Relaxed structures: AuInTe2

One point defect at a time was put into AuInTe2: In vacancy; Te-on-In antisite; Li interstitial. The perfect cell has 32 atoms. Its lattice was held, and the atoms relaxed.

A neutral In vacancy in AuInTe2 (Pbcn), 32-atom cell, relaxed in r2SCAN+D3(BJ):
31
Lattice="-6.3 0 -6.2409 6.3 0 -6.2409 0 -13.0327 0" pbc="T T T"
Au 0.124 -0.927 -11.72
In 0.003 -9.765 -10.737
Te -1.055 -4.654 -10.252
Te -1.822 -11.625 -9.587
Te 1.008 -2.206 -9.617
Te 1.452 -8.042 -8.989
Au -2.661 -5.092 -8.271
In -3.28 -9.788 -7.956
Au 0 -11.908 -7.801
In 3.28 -9.788 -7.646
Au 2.661 -5.092 -7.331
Te 4.252 -1.536 -6.947
Te -1.452 -8.042 -6.613
Te -4.512 -5.291 -6.461
Te 4.966 -7.995 -6.237
Te 1.822 -11.625 -6.015
Te -4.549 -11.467 -5.977
Te -1.008 -2.206 -5.985
Te 1.055 -4.654 -5.351
In -0.003 -9.765 -4.865
Au -3.15 -7.773 -4.681
Au 3.15 -6.694 -4.681
In -3.15 -3.523 -4.681
In 3.15 -2.867 -4.681
Au -0.124 -0.927 -3.883
Te -1.751 -11.467 -3.384
Te 1.334 -7.995 -3.124
Te -1.788 -5.291 -2.9
Te 2.048 -1.536 -2.414
Au 0 -12.281 -1.56
In 0 -3.439 -1.56

A neutral In vacancy in AuInTe2 (Pbcn), 32-atom cell, relaxed in rVV10:
31
Lattice="-6.3283 0 -6.4108 6.3283 0 -6.4108 0 -13.0951 0" pbc="T T T"
Au 0.065 -0.903 -12.003
In 0.038 -9.801 -11.058
Te -0.984 -4.696 -10.453
Te -1.813 -11.718 -9.877
Te 1.002 -2.164 -9.838
Te 1.439 -8.022 -9.231
Au -2.605 -5.145 -8.421
In -3.272 -9.83 -8.192
Au 0 -12.066 -8.013
In 3.272 -9.83 -7.834
Au 2.605 -5.145 -7.606
Te 4.202 -1.534 -7.124
Te -1.439 -8.022 -6.796
Te -4.536 -5.341 -6.614
Te 5.034 -7.986 -6.451
Te -4.505 -11.557 -6.152
Te -1.002 -2.164 -6.189
Te 1.813 -11.718 -6.15
Te 0.984 -4.696 -5.574
In -0.038 -9.801 -4.969
Au -3.164 -7.747 -4.808
Au 3.164 -6.826 -4.808
In -3.164 -3.509 -4.808
In 3.164 -2.95 -4.808
Au -0.065 -0.903 -4.024
Te -1.823 -11.557 -3.464
Te 1.294 -7.986 -3.165
Te -1.792 -5.341 -3.003
Te 2.126 -1.534 -2.492
Au 0 -12.316 -1.603
In 0 -3.437 -1.603

A neutral Te-on-In antisite in AuInTe2 (Pbcn), 32-atom cell, relaxed in r2SCAN+D3(BJ):
32
Lattice="-6.3 0 -6.2409 6.3 0 -6.2409 0 -13.0327 0" pbc="T T T"
In 0.02 -9.798 -11.018
Au 0.14 -1.21 -10.603
Te -1.795 -11.495 -9.63
Te -1.7 -5.368 -9.35
Te 1.304 -8.042 -9.18
Te 2.08 -1.315 -8.884
Au 3.413 -5.418 -8.162
Au 0 -11.799 -7.801
In -3.099 -9.776 -7.781
In 3.099 -9.776 -7.821
Te 0 -3.31 -7.801
Au -3.413 -5.418 -7.44
Te -2.08 -1.315 -6.718
Te 4.931 -8.012 -6.527
Te -1.304 -8.042 -6.423
Te 1.7 -5.368 -6.252
Te 4.631 -1.539 -6.191
Te -4.446 -11.61 -6.038
Te 1.795 -11.495 -5.972
Te -5.177 -4.768 -5.69
Au -0.14 -1.21 -4.999
Au -3.15 -7.575 -4.681
Au 3.15 -7.583 -4.681
In 3.15 -3.46 -4.681
In -3.15 -3.01 -4.681
In -0.02 -9.798 -4.584
Te -1.123 -4.768 -3.671
Te -1.854 -11.61 -3.323
Te 1.669 -1.539 -3.171
Te 1.369 -8.012 -2.834
Au 0 -11.876 -1.56
In 0 -3.206 -1.56

A neutral Te-on-In antisite in AuInTe2 (Pbcn), 32-atom cell, relaxed in rVV10:
32
Lattice="-6.3283 0 -6.4108 6.3283 0 -6.4108 0 -13.0951 0" pbc="T T T"
In 0.016 -9.846 -11.334
Au 0.185 -1.16 -10.867
Te -1.823 -11.585 -9.889
Te -1.707 -5.394 -9.582
Te 1.287 -8.044 -9.438
Te 2.155 -1.302 -9.098
Au 3.459 -5.506 -8.397
In 3.1 -9.833 -8.055
Au 0 -11.902 -8.013
In -3.1 -9.833 -7.972
Te 0 -3.338 -8.013
Au -3.459 -5.506 -7.63
Te -2.155 -1.302 -6.929
Te 4.954 -8.005 -6.729
Te -1.287 -8.044 -6.589
Te 1.707 -5.394 -6.445
Te 4.681 -1.475 -6.342
Te -4.45 -11.73 -6.199
Te 1.823 -11.585 -6.138
Te -5.248 -4.829 -5.833
Au -0.185 -1.16 -5.16
Au 3.164 -7.645 -4.808
Au -3.164 -7.511 -4.808
In 3.164 -3.435 -4.808
In -3.164 -3.037 -4.808
In -0.016 -9.846 -4.693
Te -1.081 -4.829 -3.783
Te -1.878 -11.73 -3.417
Te 1.648 -1.475 -3.274
Te 1.375 -8.005 -2.887
Au 0 -12.012 -1.603
In 0 -3.222 -1.603

A neutral Li interstitial in AuInTe2 (Pbcn), 32-atom cell, relaxed in r2SCAN+D3(BJ):
33
Lattice="-6.3 0 -6.2409 6.3 0 -6.2409 0 -13.0327 0" pbc="T T T"
In -0.003 -9.84 -10.943
Au 0.044 -1.012 -10.547
Te -2.051 -11.438 -9.817
Te -1.185 -5.024 -9.594
Te 1.267 -8.11 -9.07
Te 1.992 -1.571 -8.935
Au -0.155 -12.131 -8.186
Au 3.392 -5.122 -7.913
In -3.216 -9.848 -7.776
Au -3.038 -5.352 -7.841
In 3.046 -9.944 -7.743
In 0.077 -3.295 -7.715
Te -1.424 -8.058 -6.468
Te 4.803 -8.066 -6.402
Te -1.607 -1.423 -6.374
Te 4.669 -1.402 -6.256
Te 1.549 -11.824 -6.231
Te -4.629 -11.671 -6.099
Te 1.591 -5.1 -6.061
Te -4.856 -5.125 -6.031
In -0.072 -9.983 -4.803
In -3.184 -3.185 -4.751
Au -3.281 -7.822 -4.696
Au 2.886 -7.681 -4.728
In 3.262 -3.28 -4.61
Au 0.176 -1.167 -4.519
Te -1.983 -11.591 -3.452
Te -1.092 -4.679 -3.464
Te 1.164 -8.211 -2.897
Li -1.502 -7.289 -2.826
Te 2.018 -1.522 -2.745
Au -0.127 -11.933 -1.695
In 0.136 -3.156 -1.384

A neutral Li interstitial in AuInTe2 (Pbcn), 32-atom cell, relaxed in rVV10:
33
Lattice="-6.3283 0 -6.4108 6.3283 0 -6.4108 0 -13.0951 0" pbc="T T T"
In -0.008 -9.902 -11.227
Au 0.075 -0.978 -10.848
Te -2.092 -11.525 -10.051
Te -1.125 -5.056 -9.958
Te 1.185 -8.118 -9.261
Te 2.043 -1.587 -9.184
Au -0.151 -12.211 -8.375
Au -3.028 -5.496 -8.198
Au 3.414 -5.211 -8.19
In 0.053 -3.322 -7.95
In 3.048 -9.964 -7.94
In -3.195 -9.9 -7.924
Te -1.459 -7.99 -6.561
Te 4.827 -8.056 -6.535
Te -1.652 -1.412 -6.549
Te 1.587 -11.909 -6.375
Te 4.687 -1.343 -6.433
Te -4.663 -11.79 -6.271
Te -4.836 -5.243 -6.296
Te 1.59 -5.183 -6.282
In -0.051 -9.996 -4.918
In -3.208 -3.256 -4.895
In 3.258 -3.292 -4.783
Au -3.352 -7.742 -4.742
Au 2.943 -7.62 -4.746
Au 0.141 -1.135 -4.627
Te -2.028 -11.634 -3.559
Te -1.041 -4.729 -3.592
Te 1.171 -8.232 -2.909
Li -1.516 -7.355 -2.869
Te 2.046 -1.498 -2.839
Au -0.139 -12.052 -1.771
In 0.135 -3.162 -1.427
